Relaxed structures: Fe3Co2Ni

A uniaxial stress strained Fe3Co2Ni along [001]. Positive strain is tensile. The atoms and the rest of the lattice relaxed, so that the only stress is the imposed one.

Fe3Co2Ni (P4/mmm), +1% uniaxial strain along [001], spin-polarized, relaxed in LDA (VASP):
{"group": "P4/mmm", "cell": {"a": 2.797, "c": 8.113}, "sites": [["Co", "2h", 0.5, 0.5, 0.1687], ["Fe", "1a", 0, 0, 0], ["Fe", "2g", 0, 0, 0.3329], ["Ni", "1d", 0.5, 0.5, 0.5]]}

Fe3Co2Ni (P4/mmm), +2% uniaxial strain along [001], spin-polarized, relaxed in LDA (VASP):
{"group": "P4/mmm", "cell": {"a": 2.784, "c": 8.193}, "sites": [["Co", "2h", 0.5, 0.5, 0.168], ["Fe", "1a", 0, 0, 0], ["Fe", "2g", 0, 0, 0.3323], ["Ni", "1d", 0.5, 0.5, 0.5]]}

Fe3Co2Ni (P4/mmm), +3% uniaxial strain along [001], spin-polarized, relaxed in LDA (VASP):
{"group": "P4/mmm", "cell": {"a": 2.77, "c": 8.273}, "sites": [["Co", "2h", 0.5, 0.5, 0.1673], ["Fe", "1a", 0, 0, 0], ["Fe", "2g", 0, 0, 0.3318], ["Ni", "1d", 0.5, 0.5, 0.5]]}

Fe3Co2Ni (P4/mmm), +3% uniaxial strain along [001], other dimensions held, spin-polarized, relaxed in LDA (VASP):
{"group": "P4/mmm", "cell": {"a": 2.81, "c": 8.273}, "sites": [["Co", "2h", 0.5, 0.5, 0.168], ["Fe", "1a", 0, 0, 0], ["Fe", "2g", 0, 0, 0.3321], ["Ni", "1d", 0.5, 0.5, 0.5]]}
